Relaxed structures: Pt3Se4Te2

Sheets with different numbers of (0001) layers were taken from layered Pt3Se4Te2, stacked as in the bulk. Each sheet stands free in vacuum, and its atoms and in-plane lattice relaxed.

Pt3Se4Te2 (P3m1), relaxed in LDA (SIESTA):
{"group": "P3m1", "cell": {"a": 3.848, "c": 14.849}, "sites": [["Pt", "1a", 0, 0, 0.0023], ["Pt", "1a", 0, 0, 0.3436], ["Pt", "1a", 0, 0, 0.6613], ["Se", "1b", "1/3", "2/3", 0.5768], ["Se", "1c", "2/3", "1/3", 0.0886], ["Se", "1c", "2/3", "1/3", 0.4302], ["Se", "1c", "2/3", "1/3", 0.7449], ["Te", "1b", "1/3", "2/3", 0.2472], ["Te", "1b", "1/3", "2/3", 0.905]]}

A sheet of Pt3Se4Te2 (P3m1), 1 layer, relaxed in LDA (SIESTA):
9
Lattice="3.8238 0 0 -1.9119 3.3115 0 0 0 25.4294" pbc="T T F"
Se 0 2.208 6.327
Pt 0 0 7.645
Te 1.912 1.104 9.065
Se 0 2.208 11.431
Pt 0 0 12.725
Te 1.912 1.104 14.184
Se 0 2.208 16.59
Pt 0 0 17.834
Se 1.912 1.104 19.115

A sheet of Pt3Se4Te2 (P3m1), 2 layers, relaxed in LDA (SIESTA):
18
Lattice="3.835 0 0 -1.9175 3.3212 0 0 0 40.0249" pbc="T T F"
Se 0 2.214 6.193
Pt 0 0 7.505
Te 1.917 1.107 8.917
Se 0 2.214 11.286
Pt 0 0 12.573
Te 1.917 1.107 14.026
Se 0 2.214 16.406
Pt 0 0 17.656
Se 1.917 1.107 18.921
Se 0 2.214 21.102
Pt 0 0 22.398
Te 1.917 1.107 23.839
Se 0 2.214 26.189
Pt 0 0 27.483
Te 1.917 1.107 28.935
Se 0 2.214 31.336
Pt 0 0 32.576
Se 1.917 1.107 33.849
